Trigonal Hg3In2GaTe3I3 from first principles

This crystal was derived from HgGaTeI (P3m1) by replacing 66.7% of the Ga by In in an ordered pattern.

r2SCAN+D3(BJ): meta-GGA DFT, gave the structure
HSE06+D3(BJ): hybrid DFT, relaxed for itself
rVV10: plane-wave DFT, relaxed for itself

Computing times, on virtual CPUs of a shared AMD EPYC server
Method | k-points | One run
r2SCAN+D3(BJ) | 4×4×3 | 84 s on 1 CPU
rVV10 | 4×4×3 | 47 s on 1 CPU
RS-DDH | 2×2×2 | 35 s on 2 CPUs
HSE06+D3(BJ) | 2×2×2 | 37 s on 2 CPUs
One run is the wall time to compute the 12-atom cell from scratch, at fixed geometry with those k-points, plus any analysis of its bands, orbitals and charges, which differs between methods. One run of RS-DDH leaves out the run for its permittivity. Semilocal runs correct the energies, forces and stresses of HSE06+D3(BJ) for a coarse k-mesh, and a single run's time leaves them out.

Spin-orbit coupling is left out of the properties listed below, though the crystal holds Hg, I and Te. The formation energy's elemental references include the I2 molecule. HSE06+D3(BJ): In tests on layered crystals, this functional made a layer's own lattice about 1% too small, and put the layers about 3% too close. The HSE06+D3(BJ) k-mesh is coarse, which can put its gap about 0.05 eV off.

Property | r2SCAN+D3(BJ) | HSE06+D3(BJ) | rVV10
Band gap (eV) | 1.17 | 1.49 | 0.44
Formation energy (eV/atom) | −0.468 | −0.466 | −0.394
Volume per atom (Å³) | 35.67 | 33.70 | 36.66
Bulk modulus (GPa) | 20 | 25 | 23
Harmonic-mean electron mass (m_e) | 0.141 | 0.135 | 0.132
Harmonic-mean hole mass (m_e) | 0.34 | 0.30 | 0.27

In r2SCAN+D3(BJ) the gap is direct in this ordered cell; the valence edge is mainly I p and Te p.

At 0 K, rVV10 finds no imaginary vibration at the zone centre.

The crystal is trigonal (P31m). Its primitive cell in extended XYZ format, in Å:
12
Lattice="0 7.3852 0 -6.3958 3.6926 0 0 0 9.0615" pbc="T T T"
In 0 0 2.469
In -2.132 3.693 2.469
Ga -4.264 7.385 2.527
Te -6.298 6.211 3.788
Te -2.23 6.211 3.788
Te -4.264 9.734 3.788
I -4.264 4.968 7.207
I -6.357 8.594 7.207
I -2.171 8.594 7.207
Hg 0 0 8.88
Hg -2.132 3.693 8.88
Hg -4.264 7.385 0.018